Crystal record: ZrTi2Si6 (C222)

This crystal was derived from ZrMo2Si6 (C222; itself made from TiMo2Si6 by substitution) by replacing Mo by Ti.

How was it computed?
The geometry is from r2SCAN (our DFT code, 500 eV cutoff) under symmetry constraints. Values from the hybrid HSE06 (our DFT code) and PBEsol (our DFT code) follow a separate relaxation.

Computing times, on virtual CPUs of a shared AMD EPYC server
Method | k-points | One run
r2SCAN (our DFT code) | 8×8×5 | 71 s on 1 CPU
PBEsol (our DFT code) | 8×8×5 | 36 s on 1 CPU
MS1 (VASP) | 8×8×5 | not given
r2SCAN+rVV10 (our DFT code) | 8×8×5 | 48 s on 1 CPU
HSE06 (our DFT code) | 8×8×5 | 91 s on 4 CPUs
PBEsol+DMFT (w2dynamics) | 8×8×6 | not given
One run is the wall time to compute the 9-atom cell from scratch, at fixed geometry with those k-points, plus any analysis of its bands, orbitals and charges, which differs between methods. DMFT's k-points and times are for primitive cells, which can have fewer atoms, and one run covers its bands and all the iterations of its loop.

The resistivity is only the part that phonons cause in a perfect, ordered crystal, by the Boltzmann equation with harmonic phonons and no thermal expansion. In tests, half of 74 compounds measured 1.1 to 2 times r2SCAN's value, or 1.2 to 2.1 times PBEsol's, in part from their defects. A quarter measured more, carbides often several times as much, and a few about a third less than was computed. The mean over directions is the inverse of the mean conductivity, and is near a polycrystal's value. HSE06 tends to make a metal's bands too wide and its moments too large, so a GGA is often nearer to measurement.

Where are the atoms?
The crystal is orthorhombic (C222). Its primitive cell in extended XYZ format, in Å:
9
Lattice="2.4255 -4.1505 0 2.4255 4.1505 0 0 0 6.671" pbc="T T T"
Si 2.426 2.827 3.335
Si 1.147 0.687 1.067
Si 3.704 0.687 5.604
Si 2.426 -2.827 3.335
Si 3.704 -0.687 1.067
Si 1.147 -0.687 5.604
Zr 2.426 0 3.335
Ti 1.213 -2.075 1.119
Ti 1.213 2.075 5.552

What does the calculation predict?
Property | r2SCAN | HSE06 | PBEsol
Formation energy (eV/atom) | −0.478 | −0.530 | −0.623
Volume per atom (Å³) | 14.92 | 14.80 | 14.69
Resistivity from phonons at 300 K (mean over directions), in μΩ cm | 17.5 | n/a | 17.0
Bulk modulus (GPa) | n/a | n/a | 148

It has no band gap in r2SCAN, and the states at the Fermi level are mainly Ti d and Si p. It has none in HSE06 either. Dynamical mean-field theory (PBEsol+DMFT in w2dynamics; U = 3.7 eV and J = 0.57 eV on Ti d) describes the paramagnet at 600 K. Such results depend on U and J. The paramagnet is a Fermi liquid. It has a mass enhancement of 1.1 and no large unscreened d moment.

What is known of its stability?
At 0 K, r2SCAN finds no imaginary vibration in a supercell of 162 atoms.